Crystal record: CaCdMnO4 (I4mm)

The starting structure is that of Ca2MnO4 (I4/mmm), with half of the Ca replaced by Cd in one ordered arrangement.

VASP relaxed the cell in PBEsol, with PBE PAW potentials (O, Ca_sv, Mn_pv, Cd), a 520 eV cutoff, Gaussian smearing of 0.02 eV. A copy was also relaxed with the machine-learned potential SevenNet-l3i5.

Computing times, on virtual CPUs of a shared server
Method | k-points | One run
PBEsol (VASP) | 5×5×5 | 2.8 min on 6 CPUs
SevenNet-l3i5 | n/a | under 1 s on 1 CPU
One run is the wall time to compute the 14-atom cell from scratch, at fixed geometry with those k-points, plus any analysis of its bands, orbitals and charges, which differs between methods.

A machine-learned potential finds that this structure, once disturbed, distorts and gains at least 59 meV per atom. The formation energy's elemental references include antiferromagnetic fcc Mn. In PBEsol, the valence edge lies off the points of symmetry and was only roughly located, which at times puts the hole mass 10% or more off. Bulk CaCdMnO4 was computed with one antiparallel order, which can lower its symmetry. At its relaxed geometry under PBEsol, the parallel order ends about 140 meV per magnetic atom higher, and no other order was tried.

Method | Band gap (eV) | Formation energy (eV/atom) | Volume per atom (Å³) | Harmonic-mean hole mass (m_e)
PBEsol | 0.66 | −1.938 | 11.28 | 2.24
SevenNet-l3i5 | n/a | n/a | 12.04 | n/a

In PBEsol the gap is indirect; the valence edge is mainly Mn d and O p; the conduction edge is mainly Mn d. In GPAW, PBEsol gives a band gap of 0.75 eV.

At 0 K, SevenNet-l3i5 finds it unstable, with imaginary vibration at the zone centre (down to 209i cm⁻¹).

data_CaCdMnO4
_symmetry_space_group_name_H-M 'I4mm'
_symmetry_Int_Tables_number 107
_cell_length_a 3.654
_cell_length_b 3.654
_cell_length_c 11.825
_cell_angle_alpha 90
_cell_angle_beta 90
_cell_angle_gamma 90
loop_
_atom_site_label
_atom_site_fract_x
_atom_site_fract_y
_atom_site_fract_z
O1 0 0 0.836
O2 0 0 0.1622
O3 0 0.5 0.4979
Ca1 0 0 0.3545
Mn1 0 0 0.0008
Cd1 0 0 0.6507

Mn has 6 O at 1.83 to 1.95 Å.